Relaxed structures: WMoSi4

One point defect at a time was put into WMoSi4: Si vacancy (next to 3 Mo, 5 Si and 2 W); W vacancy. The perfect cell has 24 atoms. Its lattice was held, and the atoms relaxed.

A neutral Si vacancy (next to 3 Mo, 5 Si and 2 W) in WMoSi4 (P21/m), 24-atom cell, relaxed in r2SCAN (VASP):
23
Lattice="-4.5166 4.5391 -0.0061 -4.5166 -4.5391 -0.0061 4.4643 0 7.8536" pbc="T T T"
Si -3.922 -3.438 0.284
Si -3.922 1.169 0.284
Mo -2.839 -1.135 0.978
Mo -2.836 3.404 1.041
Si -6.226 1.138 1.616
Si -1.71 1.131 1.622
Si -5.081 -1.135 2.256
Si -0.592 -1.135 2.284
W -3.975 1.137 2.931
W 0.542 1.132 2.938
Si -2.838 3.404 3.602
Si -2.88 -1.135 3.68
Si -1.73 -3.356 4.297
Si -1.73 1.087 4.297
W -0.553 -1.135 4.873
W -0.65 3.404 4.864
Si -3.976 1.058 5.56
Si 0.54 1.211 5.567
Si 1.632 -1.135 6.236
Mo 2.796 1.092 6.881
Mo -1.721 1.177 6.875
Si -0.703 -1.135 7.462
Si -0.562 3.404 7.46

A neutral Si vacancy (next to 3 Mo, 5 Si and 2 W) in WMoSi4 (P21/m), 24-atom cell, relaxed in PBEsol (VASP):
23
Lattice="-4.5169 4.5249 -0.015 -4.5169 -4.5249 -0.015 4.4801 0 7.8442" pbc="T T T"
Si -3.926 -3.42 0.278
Si -3.926 1.158 0.278
Mo -2.837 -1.131 0.971
Mo -2.836 3.394 1.028
Si -6.224 1.135 1.599
Si -1.707 1.128 1.614
Si -5.078 -1.131 2.235
Si -0.592 -1.131 2.273
W -3.97 1.134 2.916
W 0.547 1.128 2.931
Si -2.835 3.394 3.586
Si -2.874 -1.131 3.686
Si -1.719 -3.35 4.281
Si -1.719 1.087 4.281
W -0.644 3.394 4.85
W -0.544 -1.131 4.863
Si -3.957 1.038 5.546
Si 0.56 1.225 5.561
Si 1.639 -1.131 6.229
Mo 2.809 1.09 6.87
Mo -1.708 1.172 6.855
Si -0.697 -1.131 7.44
Si -0.529 3.394 7.428

A neutral W vacancy in WMoSi4 (P21/m), 24-atom cell, relaxed in r2SCAN (VASP):
23
Lattice="-4.5166 4.5391 -0.0061 -4.5166 -4.5391 -0.0061 4.4643 0 7.8536" pbc="T T T"
Si -3.955 -3.422 0.319
Si -3.955 1.153 0.319
Mo -7.345 -1.135 0.966
Mo -2.828 -1.135 0.982
Si -6.22 1.115 1.622
Si -1.704 1.154 1.628
Si -5.098 -1.135 2.29
Si -0.55 -1.135 2.361
W -3.961 -3.404 2.941
W -3.961 1.134 2.941
Si -2.868 -1.135 3.6
Si -2.892 3.404 3.614
Si -1.681 -3.341 4.275
Si -1.681 1.071 4.275
W -0.6 3.404 4.904
Si 0.485 1.073 5.537
Si -4.031 1.197 5.531
Si -2.817 -1.135 6.184
Si 1.672 -1.135 6.22
Mo -1.75 1.139 6.862
Mo 2.766 1.13 6.868
Si -0.64 -1.135 7.443
Si -0.614 3.404 7.508

A neutral W vacancy in WMoSi4 (P21/m), 24-atom cell, relaxed in PBEsol (VASP):
23
Lattice="-4.5169 4.5249 -0.015 -4.5169 -4.5249 -0.015 4.4801 0 7.8442" pbc="T T T"
Si -3.955 -3.412 0.309
Si -3.955 1.149 0.309
Mo -7.344 -1.131 0.949
Mo -2.827 -1.131 0.973
Si -6.217 1.111 1.605
Si -1.7 1.151 1.619
Si -5.098 -1.131 2.272
Si -0.549 -1.131 2.36
W -3.954 -3.392 2.925
W -3.954 1.129 2.925
Si -2.859 -1.131 3.584
Si -2.887 3.394 3.605
Si -1.672 -3.323 4.263
Si -1.672 1.06 4.263
W -0.59 3.394 4.892
Si 0.496 1.062 5.526
Si -4.021 1.2 5.511
Si -2.804 -1.131 6.161
Si 1.685 -1.131 6.211
Mo -1.737 1.137 6.844
Mo 2.78 1.126 6.859
Si -0.624 -1.131 7.42
Si -0.597 3.394 7.492
